Ni2AgCuIn2 (Amm2)

The starting structure is that of NiIn (P6/mmm), with 1/3 of the Ni replaced by Ag and 1/3 of the In replaced by Cu in one ordered arrangement.

VASP relaxed the cell in PBEsol, with PBE PAW potentials (Ni, Cu, Ag, In_d), a 500 eV cutoff, Gaussian smearing of 0.1 eV. A copy was also relaxed with the machine-learned potential MACE-MPA-0.

Computing times, on virtual CPUs of a shared server
Method | k-points | One run
PBEsol (VASP) | 9×8×8 | 3.2 min on 2 CPUs
r2SCAN (VASP) | 9×8×8 | 5.1 min on 8 CPUs
MACE-MPA-0 | n/a | under 1 s on 1 CPU
One run is the wall time to compute the 6-atom cell from scratch, at fixed geometry with those k-points, plus any analysis of its bands, orbitals and charges, which differs between methods.

The density of states is a broadened average over interpolated bands, and can be 20% or more from the value at the Fermi level itself. The properties listed below are for a state with no moment on Ni.

The crystal is orthorhombic (Amm2). Its primitive cell in POSCAR format:
Ni2AgCuIn2
1.0
4.2101 0 0
0 2.7122 4.4599
0 -2.7122 4.4599
Ni Cu Ag In
2 1 1 2
Direct
0 0.5059 0.99
0 0.99 0.5059
0.5 0.7227 0.7227
0 0.5038 0.5038
0.5 0.2827 0.2827
0 0.9949 0.9949

Property | Method and value
Formation energy (eV/atom) | PBEsol gives 0.003, MACE-MPA-0 gives 0.007
Volume per atom (Å³) | PBEsol gives 16.98, MACE-MPA-0 gives 17.95
Bulk modulus (GPa) | MACE-MPA-0 gives 84
Density of states at E_F (states/eV per atom) | PBEsol gives 0.47

It has no band gap in PBEsol.

At 0 K, MACE-MPA-0 finds no imaginary vibration in a supercell of 48 atoms.